Relaxed structures: Ti2SiGe3

One point defect at a time was put into Ti2SiGe3: Si vacancy; Ge-on-Si antisite; Ge vacancy (10-fold site). The perfect cell has 36 atoms. Its lattice was held, and the atoms relaxed.

Ti2SiGe3 (C222), relaxed in r2SCAN:
{"group": "C222", "cell": {"a": 4.973, "b": 8.515, "c": 8.701}, "sites": [["Ge", "4h", 0, 0.3345, 0.5], ["Ge", "8l", 0.2439, 0.084, 0.7541], ["Si", "4g", 0, 0.1682, 0], ["Ti", "2b", 0, 0.5, 0], ["Ti", "2d", 0, 0, 0.5], ["Ti", "4k", 0.25, 0.25, 0.2465]]}

A neutral Si vacancy in Ti2SiGe3 (C222), 36-atom cell, relaxed in r2SCAN:
35
Lattice="0 -8.5145 0 -7.4599 4.2573 0 0 0 -8.7012" pbc="T T T"
Si -2.483 -5.698 -8.697
Ti -0.072 -4.212 -8.695
Si -2.587 -2.735 -8.7
Ge -3.812 -0.754 -6.658
Ge -1.2 -7.801 -6.558
Ge -3.741 -3.504 -6.593
Ti -1.229 -2.158 -6.568
Ge -6.153 0.653 -6.6
Ti -3.738 2.133 -6.564
Ge -6.255 3.531 -6.559
Ge -1.282 -4.981 -6.545
Ti -6.229 -2.121 -6.507
Ge -4.973 -5.668 -4.351
Ti -2.502 -4.242 -4.363
Ge -4.973 -2.842 -4.351
Ge -2.506 -1.381 -4.406
Ti -4.973 -0.001 -4.351
Ge -2.491 1.406 -4.353
Ti -7.444 -4.242 -4.338
Ge -7.441 -1.381 -4.295
Ge -7.456 1.406 -4.349
Ti -3.717 -2.121 -2.194
Ge -1.205 -0.724 -2.156
Ti -1.257 -6.415 -2.133
Ge -3.691 -4.983 -2.142
Ge -6.205 -3.504 -2.108
Ge -1.287 -3.544 -2.143
Ge -3.793 0.653 -2.101
Ti -6.208 2.133 -2.138
Ge -6.134 -0.754 -2.043
Ti -4.973 -4.337 0
Si -7.359 -2.735 -0.001
Si -0.004 -1.441 -0.004
Ti -2.414 0.046 -0.006
Si -4.973 1.384 0

A neutral Si vacancy in Ti2SiGe3 (C222), 36-atom cell, relaxed in PBEsol:
35
Lattice="0 -8.4289 0 -7.4052 4.2145 0 0 0 -8.6814" pbc="T T T"
Si -2.464 -5.636 -8.674
Ti -0.07 -4.17 -8.669
Si -2.563 -2.71 -8.678
Ge -3.792 -0.743 -6.659
Ge -3.708 -3.486 -6.567
Ti -1.219 -2.133 -6.552
Ge -6.122 0.654 -6.572
Ge -1.199 -7.732 -6.544
Ge -1.264 -4.928 -6.521
Ti -6.184 -2.1 -6.498
Ti -3.71 2.108 -6.547
Ge -6.202 3.502 -6.544
Ge -2.493 -1.375 -4.399
Ti -7.39 -4.2 -4.334
Ti -2.484 -4.2 -4.347
Ge -4.937 -2.808 -4.341
Ge 0.001 -2.812 -4.336
Ge -7.381 -1.375 -4.282
Ti -4.937 -0.004 -4.341
Ge -2.469 1.402 -4.345
Ge -4.937 2.807 -4.341
Ti -3.69 -2.1 -2.184
Ge -1.204 -0.713 -2.161
Ti -1.25 -6.348 -2.129
Ge -3.671 -4.927 -2.137
Ge -6.165 -3.486 -2.115
Ge -1.269 -3.518 -2.137
Ge -3.752 0.654 -2.11
Ti -6.163 2.108 -2.134
Ge -6.082 -0.743 -2.022
Ti -4.937 -4.274 0
Si -7.311 -2.71 -0.003
Si -0.004 -1.421 -0.008
Ti -2.398 0.045 -0.012
Si -4.937 1.369 0

A neutral Ge-on-Si antisite in Ti2SiGe3 (C222), 36-atom cell, relaxed in r2SCAN:
36
Lattice="0 -8.5145 0 -7.4599 4.2573 0 0 0 -8.7012" pbc="T T T"
Si -0.025 -7.108 -8.695
Si 0 -1.426 -8.7
Ti -2.474 0.004 -8.696
Ge -1.216 -7.796 -6.55
Ti -3.729 -6.384 -6.556
Ge -1.274 -4.971 -6.561
Ge -3.701 -3.539 -6.563
Ti -1.243 -2.128 -6.556
Ge -6.184 0.711 -6.566
Ge -6.246 3.54 -6.559
Ti -6.228 -2.135 -6.541
Ge -3.73 -0.701 -6.531
Ge -4.973 -5.666 -4.351
Ge -0.009 -5.671 -4.354
Ti -2.488 -4.255 -4.352
Ge -4.973 -2.844 -4.351
Ti -4.973 0.001 -4.351
Ge -7.455 1.412 -4.358
Ti -7.458 -4.255 -4.349
Ge -2.478 -1.414 -4.347
Ge -2.492 1.412 -4.344
Ge -1.271 -3.539 -2.151
Ti -3.719 -2.135 -2.16
Ge -6.217 -0.701 -2.17
Ti -1.244 -6.385 -2.145
Ge -3.7 -4.974 -2.142
Ge -6.246 -3.539 -2.138
Ge -1.212 -0.714 -2.14
Ge -3.762 0.711 -2.135
Ti -6.218 2.131 -2.145
Si -2.486 -5.684 -0.001
Ti -4.973 -4.275 0
Ti -0.013 -4.253 -0.005
Si -2.462 -2.85 -0.006
Ge -4.973 -1.445 0
Si -4.973 1.464 0

A neutral Ge-on-Si antisite in Ti2SiGe3 (C222), 36-atom cell, relaxed in PBEsol:
36
Lattice="0 -8.4289 0 -7.4052 4.2145 0 0 0 -8.6814" pbc="T T T"
Si -0.023 -7.027 -8.676
Si 0 -1.42 -8.68
Ti -2.457 0.004 -8.676
Ge -1.209 -7.725 -6.533
Ti -3.702 -6.32 -6.54
Ge -1.261 -4.914 -6.544
Ge -3.678 -3.51 -6.545
Ti -6.181 -2.113 -6.526
Ti -1.233 -2.107 -6.54
Ge -3.701 -0.689 -6.515
Ge -6.143 0.697 -6.548
Ge -6.197 3.512 -6.542
Ge -4.937 -5.617 -4.341
Ge -0.008 -5.622 -4.345
Ti -7.404 -4.213 -4.339
Ti -2.47 -4.213 -4.342
Ge -4.937 -2.808 -4.341
Ge -2.46 -1.408 -4.337
Ti -4.937 0.001 -4.341
Ge -7.4 1.405 -4.347
Ge -2.473 1.405 -4.335
Ti -3.693 -2.113 -2.155
Ge -6.173 -0.689 -2.166
Ti -1.235 -6.321 -2.141
Ge -3.677 -4.917 -2.139
Ge -6.196 -3.51 -2.136
Ge -1.259 -3.51 -2.148
Ge -1.207 -0.7 -2.137
Ge -3.731 0.697 -2.133
Ti -6.172 2.109 -2.141
Si -2.469 -5.634 -0.001
Ti -4.937 -4.231 0
Ti -0.012 -4.211 -0.005
Si -2.445 -2.812 -0.006
Ge -4.937 -1.431 0
Si -4.937 1.45 0

A neutral Ge vacancy (10-fold site) in Ti2SiGe3 (C222), 36-atom cell, relaxed in r2SCAN:
35
Lattice="0 -8.5145 0 -7.4599 4.2573 0 0 0 -8.7012" pbc="T T T"
Si -0.008 -7.094 -8.689
Ti -7.445 0.017 -8.692
Si -7.443 2.862 -8.647
Ti -3.716 -6.378 -6.614
Ge -1.261 -4.977 -6.574
Ge -3.75 -0.735 -6.563
Ge -1.24 -7.796 -6.546
Ge -3.714 -3.588 -6.539
Ti -1.253 -2.156 -6.54
Ti -6.21 -2.127 -6.548
Ge -6.14 0.732 -6.539
Ge -6.187 3.512 -6.464
Ge -0.004 -5.672 -4.354
Ti -2.408 -4.201 -4.361
Ge -4.973 -3.011 -4.351
Ti -4.973 -0.1 -4.351
Ge -7.26 1.555 -4.368
Ti -0.079 -8.459 -4.34
Ge -2.686 -6.96 -4.333
Ge -2.483 -1.415 -4.347
Ti -1.234 -6.413 -2.161
Ge -3.76 -5.003 -2.237
Ge -6.232 -3.588 -2.162
Ge -1.247 -3.538 -2.156
Ti -3.737 -2.127 -2.153
Ge -3.807 0.732 -2.162
Ge -6.196 -0.735 -2.138
Ge -1.225 -0.72 -2.127
Ti -6.23 2.137 -2.087
Si -2.504 -5.653 -0.054
Ti -4.973 -4.269 0
Si -2.479 -2.836 -0.012
Si -4.973 -1.44 0
Ti -2.502 0.017 -0.009
Si -4.973 1.443 0

A neutral Ge vacancy (10-fold site) in Ti2SiGe3 (C222), 36-atom cell, relaxed in PBEsol:
35
Lattice="0 -8.4289 0 -7.4052 4.2145 0 0 0 -8.6814" pbc="T T T"
Si -0.01 -7.011 -8.668
Ti -7.39 0.017 -8.676
Si -7.383 2.828 -8.625
Ti -3.69 -6.314 -6.591
Ge -1.251 -4.924 -6.561
Ge -1.228 -7.727 -6.526
Ge -3.683 -3.549 -6.529
Ti -6.164 -2.109 -6.532
Ti -1.243 -2.131 -6.524
Ge -3.722 -0.721 -6.544
Ge -6.105 0.714 -6.527
Ge -6.127 3.479 -6.432
Ti -2.39 -4.161 -4.355
Ge -7.219 1.534 -4.354
Ti -0.078 -8.376 -4.326
Ge -2.655 -6.895 -4.328
Ge -0.003 -5.617 -4.347
Ge -4.937 -2.981 -4.341
Ge -2.466 -1.402 -4.334
Ti -4.937 -0.087 -4.341
Ti -1.226 -6.345 -2.157
Ge -3.747 -4.95 -2.249
Ge -6.191 -3.549 -2.153
Ge -1.24 -3.513 -2.155
Ge -3.768 0.714 -2.155
Ti -3.71 -2.109 -2.15
Ge -6.152 -0.721 -2.138
Ge -1.218 -0.709 -2.12
Ti -6.184 2.115 -2.091
Si -2.491 -5.601 -0.056
Ti -4.937 -4.224 0
Si -2.458 -2.797 -0.013
Si -4.937 -1.43 0
Ti -2.484 0.017 -0.005
Si -4.937 1.433 0
